Relaxed structures: WMoN2

The Mo and W atoms of WMoN2 were arranged in different patterns on the sites that they share. All patterns used one cell of 16 atoms with 8 of these sites, and the atoms and the lattice relaxed.

WMoN2 (P-6m2), P-6m2 order with 25% unlike pairs, relaxed in PBE (GPAW):
{"group": "P-6m2", "cell": {"a": 2.867, "c": 5.764}, "sites": [["Mo", "1a", 0, 0, 0], ["N", "2i", "2/3", "1/3", 0.2593], ["W", "1b", 0, 0, 0.5]]}

WMoN2 (P-6m2), P-6m2 order with 25% unlike pairs, relaxed in PBEsol (SIESTA):
{"group": "P-6m2", "cell": {"a": 2.851, "c": 5.722}, "sites": [["Mo", "1a", 0, 0, 0], ["N", "2i", "2/3", "1/3", 0.2577], ["W", "1b", 0, 0, 0.5]]}

WMoN2 (P-6m2), P-6m2 order with 62% unlike pairs, relaxed in r2SCAN (VASP):
{"group": "P-6m2", "cell": {"a": 5.72, "c": 5.754}, "sites": [["Mo", "1d", "1/3", "2/3", 0.5], ["Mo", "3j", 0.3277, 0.1639, 0], ["N", "2i", "2/3", "1/3", 0.2621], ["N", "6n", 0.1669, 0.3339, 0.2533], ["W", "1c", "1/3", "2/3", 0], ["W", "3k", 0.3333, 0.1666, 0.5]]}

WMoN2 (P-6m2), P-6m2 order with 62% unlike pairs, relaxed in PBE (GPAW):
{"group": "P-6m2", "cell": {"a": 5.736, "c": 5.752}, "sites": [["Mo", "1d", "1/3", "2/3", 0.5], ["Mo", "3j", 0.3298, 0.1649, 0], ["N", "2i", "2/3", "1/3", 0.2624], ["N", "6n", 0.1669, 0.3337, 0.2527], ["W", "1c", "1/3", "2/3", 0], ["W", "3k", 0.3334, 0.1667, 0.5]]}

WMoN2 (P-6m2), P-6m2 order with 62% unlike pairs, relaxed in PBEsol (SIESTA):
{"group": "P-6m2", "cell": {"a": 5.703, "c": 5.713}, "sites": [["Mo", "1d", "1/3", "2/3", 0.5], ["Mo", "3j", 0.3304, 0.1652, 0], ["N", "2i", "2/3", "1/3", 0.2605], ["N", "6n", 0.1668, 0.3337, 0.252], ["W", "1c", "1/3", "2/3", 0], ["W", "3k", 0.3332, 0.1666, 0.5]]}

WMoN2 (Amm2), relaxed in r2SCAN (VASP):
{"group": "Amm2", "cell": {"a": 5.771, "b": 5.721, "c": 9.903}, "sites": [["Mo", "2a", 0, 0, 0.9915], ["Mo", "2b", 0.5, 0, 0.9989], ["Mo", "4d", 0, 0.2339, 0.752], ["N", "4c", 0.2583, 0, 0.3347], ["N", "4c", 0.2644, 0, 0.832], ["N", "8f", 0.2531, 0.248, 0.5836], ["W", "2a", 0, 0, 0.5026], ["W", "2b", 0.5, 0, 0.5017], ["W", "4e", 0.5, 0.2482, 0.7501]]}

WMoN2 (Amm2), relaxed in PBE (GPAW):
{"group": "Amm2", "cell": {"a": 5.755, "b": 5.738, "c": 9.933}, "sites": [["Mo", "2a", 0, 0, 0.9986], ["Mo", "2b", 0.5, 0, 0.9983], ["Mo", "4d", 0, 0.241, 0.7501], ["N", "4c", 0.2573, 0, 0.3346], ["N", "4c", 0.2594, 0, 0.8321], ["N", "8f", 0.2522, 0.2466, 0.5834], ["W", "2a", 0, 0, 0.501], ["W", "2b", 0.5, 0, 0.5015], ["W", "4e", 0.5, 0.2482, 0.75]]}

WMoN2 (Amm2), relaxed in PBEsol (SIESTA):
{"group": "Amm2", "cell": {"a": 5.716, "b": 5.703, "c": 9.877}, "sites": [["Mo", "2a", 0, 0, 0.9985], ["Mo", "2b", 0.5, 0, 0.9989], ["Mo", "4e", 0.5, 0.2438, 0.7499], ["N", "4c", 0.2427, 0, 0.8324], ["N", "4c", 0.2441, 0, 0.3344], ["N", "8f", 0.2484, 0.2473, 0.5834], ["W", "2a", 0, 0, 0.5012], ["W", "2b", 0.5, 0, 0.5009], ["W", "4d", 0, 0.2481, 0.7501]]}
